Relaxed structures: Cs2CdF4

In Cs2CdF4, a fraction x of the Cd atoms was replaced by Fe. Every composition used one cell of 14 atoms with 2 of these sites, and the atoms and the lattice relaxed.

Cs4CdFeF8 (Cmmm), spin-polarized, relaxed in PBEsol:
{"group": "Cmmm", "cell": {"a": 6.227, "b": 14.372, "c": 6.223}, "sites": [["Cd", "2c", 0, 0.5, 0.5], ["Cs", "4i", 0, 0.3546, 0], ["Cs", "4j", 0, 0.1432, 0.5], ["F", "4i", 0, 0.1369, 0], ["F", "4j", 0, 0.347, 0.5], ["F", "8o", 0.2456, 0, 0.2414], ["Fe", "2a", 0, 0, 0]]}

Cs4CdFeF8 (Cmmm), spin-polarized, relaxed in r2SCAN:
{"group": "Cmmm", "cell": {"a": 6.239, "b": 14.549, "c": 6.236}, "sites": [["Cd", "2c", 0, 0.5, 0.5], ["Cs", "4i", 0, 0.3531, 0], ["Cs", "4j", 0, 0.1444, 0.5], ["F", "4i", 0, 0.1363, 0], ["F", "4j", 0, 0.3485, 0.5], ["F", "8o", 0.2457, 0, 0.2419], ["Fe", "2a", 0, 0, 0]]}

Cs2FeF4 (I4/mmm), spin-polarized, relaxed in HSE06:
{"group": "I4/mmm", "cell": {"a": 4.392, "c": 14.487}, "sites": [["Cs", "4e", 0, 0, 0.3561], ["F", "4c", 0, 0.5, 0], ["F", "4e", 0, 0, 0.137], ["Fe", "2a", 0, 0, 0]]}

Cs2FeF4 (I4/mmm), spin-polarized, relaxed in PBEsol:
{"group": "I4/mmm", "cell": {"a": 4.344, "c": 14.15}, "sites": [["Cs", "4e", 0, 0, 0.3567], ["F", "4c", 0, 0.5, 0], ["F", "4e", 0, 0, 0.1386], ["Fe", "2a", 0, 0, 0]]}

Cs2FeF4 (I4/mmm), spin-polarized, relaxed in r2SCAN:
{"group": "I4/mmm", "cell": {"a": 4.356, "c": 14.321}, "sites": [["Cs", "4e", 0, 0, 0.355], ["F", "4c", 0, 0.5, 0], ["F", "4e", 0, 0, 0.1378], ["Fe", "2a", 0, 0, 0]]}
